Crystal record: CsScCdS3 (Cmcm)

CsScCdS3 was built from CsLaCdTe3 (Cmcm) by replacing Te by S, then replacing La by Sc.

We optimised the atoms and lattice with plane-wave r2SCAN in VASP, keeping the symmetry. We then ran the hybrid HSE06 (Quantum ESPRESSO) on the result. For comparison we relaxed it with PBEsol (VASP) and the machine-learned potential PET-OMat-S.

Computing times, on virtual CPUs of a shared Intel Xeon server
Method | k-points | One run
r2SCAN (VASP) | 6×6×2 | not given
PBEsol (VASP) | 6×6×2 | not given
TPSS (VASP) | 6×6×2 | not given
HSE06 (Quantum ESPRESSO) | 3×3×1 | 5.4 min on 12 CPUs
HSE12s (VASP) | 3×3×1 | not given
PET-OMat-S | n/a | under 1 s on 1 CPU
One run is the wall time to compute the 12-atom cell from scratch, at fixed geometry with those k-points, plus any analysis of its bands, orbitals and charges, which differs between methods.

The HSE06 k-mesh misses a band edge, which was reached by a step of 0.22 eV along the r2SCAN bands. The formation energy's elemental references include the S8 molecule. Optical values are for the mean permittivity over polarisations, from direct transitions, broadened by 0.1 eV or more, and lack excitons, local fields and phonons. They have a k-mesh of their own (8×8×4), which can leave them a few per cent off. For HSE06 they come from the transitions of r2SCAN, all moved by the difference between the direct gaps, which can jump by a few tenths of an eV where that gap changes its k-point or its bands. The onset of absorption is not the band gap. In tests on known crystals, it was typically 23% too low in PBEsol and 8% too low in r2SCAN, but 9% too high with the hybrid HSE06. In tests on transparent crystals, the index at 589 nm was typically 11% too high in PBEsol and 6% too high in r2SCAN, and 3 or 4% off with the hybrid HSE06. In tests on known crystals, the index and extinction at 193 nm were typically 0.1 off, and at times 0.6. A method whose gap is too narrow can find absorption in a crystal that is really transparent at that wavelength.

The crystal is orthorhombic, Cmcm (No. 63), with a = 3.975 Å, b = 15.620 Å, c = 10.444 Å. Its sites are Cd 4c (0, 0.4547, 1/4); S 4c (0, 0.0541, 1/4), 8f (0, 0.3894, 0.0354); Cs 4c (0, 0.7388, 1/4); Sc 4a (0, 0, 0). Sc has 6 S at 2.66 to 2.74 Å.

Band gap (eV): r2SCAN gives 2.41, HSE06 gives 3.18, PBEsol gives 2.01
Formation energy (eV/atom): r2SCAN gives −1.554, PBEsol gives −1.353, PET-OMat-S gives −1.321
Volume per atom (Å³): r2SCAN gives 27.02, PBEsol gives 25.80, PET-OMat-S gives 27.60
Onset of strong absorption (10 per μm), in eV: r2SCAN gives 3.05, HSE06 gives 3.68, PBEsol gives 2.65
Reflectance at 589 nm (%): r2SCAN gives 19.2, HSE06 gives 16.3, PBEsol gives 24.9
Refractive index at 589 nm: r2SCAN gives 2.56, HSE06 gives 2.35, PBEsol gives 2.98
Extinction coefficient at 193 nm: r2SCAN gives 1.28, HSE06 gives 1.43, PBEsol gives 1.44

In r2SCAN the gap is indirect; the valence edge is mainly S p; the conduction edge is mainly Sc d.

At 0 K, PET-OMat-S finds no imaginary vibration in a supercell of 48 atoms.